Relaxed structures: AgCl

In AgCl, every Ag atom was replaced by H, K or In. Each began in the structure of AgCl, and the atoms and the lattice relaxed within its symmetry.

AgCl (P63mc), relaxed in WC (GPAW):
{"group": "P6_3mc", "cell": {"a": 4.21, "c": 6.673}, "sites": [["Ag", "2b", "1/3", "2/3", 0.4873], ["Cl", "2b", "1/3", "2/3", 0.8732]]}

AgCl (P63mc), relaxed in vdW-DF3-opt1 (Quantum ESPRESSO):
{"group": "P6_3mc", "cell": {"a": 4.235, "c": 6.589}, "sites": [["Ag", "2b", "1/3", "2/3", 0.4836], ["Cl", "2b", "1/3", "2/3", 0.8769]]}

AgCl (P63mc), relaxed in r2SCAN (VASP):
{"group": "P6_3mc", "cell": {"a": 4.284, "c": 6.725}, "sites": [["Ag", "2b", "1/3", "2/3", 0.4857], ["Cl", "2b", "1/3", "2/3", 0.8748]]}

AgCl (P63mc), relaxed in HSE06 (our DFT code):
{"group": "P6_3mc", "cell": {"a": 4.311, "c": 6.893}, "sites": [["Ag", "2b", "1/3", "2/3", 0.4889], ["Cl", "2b", "1/3", "2/3", 0.8716]]}

AgCl (P63mc), relaxed in LDA (CP2K):
{"group": "P6_3mc", "cell": {"a": 4.165, "c": 6.544}, "sites": [["Ag", "2b", "1/3", "2/3", 0.4861], ["Cl", "2b", "1/3", "2/3", 0.8744]]}

HCl (P63mc), unstable to distortion according to a learned potential, relaxed in PBEsol (our DFT code):
{"group": "P6_3mc", "cell": {"a": 4.169, "c": 5.536}, "sites": [["Cl", "2b", "1/3", "2/3", 0.798], ["H", "2b", "1/3", "2/3", 0.5625]]}

HCl (P63mc), unstable to distortion according to a learned potential, relaxed in r2SCAN (VASP):
{"group": "P6_3mc", "cell": {"a": 4.127, "c": 5.685}, "sites": [["Cl", "2b", "1/3", "2/3", 0.7932], ["H", "2b", "1/3", "2/3", 0.5673]]}

HCl (P63mc), unstable to distortion according to a learned potential, relaxed in HSE06 (our DFT code):
{"group": "P6_3mc", "cell": {"a": 4.55, "c": 5.818}, "sites": [["Cl", "2b", "1/3", "2/3", 0.7906], ["H", "2b", "1/3", "2/3", 0.5699]]}

HCl (P63mc), unstable to distortion according to a learned potential, relaxed in LDA (CP2K):
{"group": "P6_3mc", "cell": {"a": 3.77, "c": 5.355}, "sites": [["Cl", "2b", "1/3", "2/3", 0.803], ["H", "2b", "1/3", "2/3", 0.5575]]}

KCl (P63/mmc), relaxed in PBEsol (our DFT code):
{"group": "P6_3/mmc", "cell": {"a": 5.299, "c": 6.187}, "sites": [["Cl", "2d", "1/3", "2/3", 0.75], ["K", "2c", "1/3", "2/3", 0.25]]}

KCl (P63/mmc), relaxed in r2SCAN (VASP):
{"group": "P6_3/mmc", "cell": {"a": 5.343, "c": 6.24}, "sites": [["Cl", "2d", "1/3", "2/3", 0.75], ["K", "2c", "1/3", "2/3", 0.25]]}

KCl (P63/mmc), relaxed in HSE06 (our DFT code):
{"group": "P6_3/mmc", "cell": {"a": 5.372, "c": 6.285}, "sites": [["Cl", "2d", "1/3", "2/3", 0.75], ["K", "2c", "1/3", "2/3", 0.25]]}

KCl (P63/mmc), relaxed in LDA (CP2K):
{"group": "P6_3/mmc", "cell": {"a": 5.184, "c": 6.052}, "sites": [["Cl", "2d", "1/3", "2/3", 0.75], ["K", "2c", "1/3", "2/3", 0.25]]}

InCl (P63/mmc), unstable to distortion according to a learned potential, relaxed in PBEsol (our DFT code):
{"group": "P6_3/mmc", "cell": {"a": 5.308, "c": 6.239}, "sites": [["Cl", "2d", "1/3", "2/3", 0.75], ["In", "2c", "1/3", "2/3", 0.25]]}

InCl (P63/mmc), unstable to distortion according to a learned potential, relaxed in WC (GPAW):
{"group": "P6_3/mmc", "cell": {"a": 5.286, "c": 6.21}, "sites": [["Cl", "2d", "1/3", "2/3", 0.75], ["In", "2c", "1/3", "2/3", 0.25]]}

InCl (P63/mmc), unstable to distortion according to a learned potential, relaxed in vdW-DF3-opt1 (Quantum ESPRESSO):
{"group": "P6_3/mmc", "cell": {"a": 5.3, "c": 6.272}, "sites": [["Cl", "2d", "1/3", "2/3", 0.75], ["In", "2c", "1/3", "2/3", 0.25]]}

InCl (P63/mmc), unstable to distortion according to a learned potential, relaxed in r2SCAN (VASP):
{"group": "P6_3/mmc", "cell": {"a": 5.39, "c": 6.335}, "sites": [["Cl", "2d", "1/3", "2/3", 0.75], ["In", "2c", "1/3", "2/3", 0.25]]}

InCl (P63/mmc), unstable to distortion according to a learned potential, relaxed in HSE06 (our DFT code):
{"group": "P6_3/mmc", "cell": {"a": 5.454, "c": 6.413}, "sites": [["Cl", "2d", "1/3", "2/3", 0.75], ["In", "2c", "1/3", "2/3", 0.25]]}

InCl (P63/mmc), unstable to distortion according to a learned potential, relaxed in LDA (CP2K):
{"group": "P6_3/mmc", "cell": {"a": 5.209, "c": 6.139}, "sites": [["Cl", "2d", "1/3", "2/3", 0.75], ["In", "2c", "1/3", "2/3", 0.25]]}
